Relaxed structures: CoSi2

In CoSi2, one Si atom in 16 was replaced by As, Sn or Bi. All runs used one cell of 24 atoms, in which the atoms and the lattice relaxed.

As substituting for Si in CoSi2 (Fm-3m), 1 in 16, relaxed in LDA:
{"group": "F-43m", "cell": {"a": 10.579}, "sites": [["As", "4c", 0.25, 0.25, 0.25], ["Co", "16e", 0.1247, 0.1247, 0.3753], ["Co", "16e", 0.1247, 0.1247, 0.8753], ["Si", "4a", 0, 0, 0], ["Si", "4b", 0, 0, 0.5], ["Si", "4d", 0.25, 0.25, 0.75], ["Si", "24f", 0, 0, 0.2499], ["Si", "24g", 0.0046, 0.25, 0.75]]}

Sn substituting for Si in CoSi2 (Fm-3m), 1 in 16, relaxed in LDA:
{"group": "F-43m", "cell": {"a": 10.661}, "sites": [["Co", "16e", 0.1254, 0.1254, 0.6254], ["Co", "16e", 0.1301, 0.1301, 0.1301], ["Si", "4b", 0, 0, 0.5], ["Si", "4c", 0.25, 0.25, 0.25], ["Si", "4d", 0.25, 0.25, 0.75], ["Si", "24f", 0, 0, 0.256], ["Si", "24g", 0.0005, 0.25, 0.75], ["Sn", "4a", 0, 0, 0]]}

Bi substituting for Si in CoSi2 (Fm-3m), 1 in 16, relaxed in LDA:
{"group": "F-43m", "cell": {"a": 10.71}, "sites": [["Bi", "4d", 0.25, 0.25, 0.75], ["Co", "16e", 0.1189, 0.1189, 0.6189], ["Co", "16e", 0.1244, 0.1244, 0.1244], ["Si", "4a", 0, 0, 0], ["Si", "4b", 0, 0, 0.5], ["Si", "4c", 0.25, 0.25, 0.25], ["Si", "24f", 0, 0, 0.2496], ["Si", "24g", 0.0102, 0.25, 0.25]]}
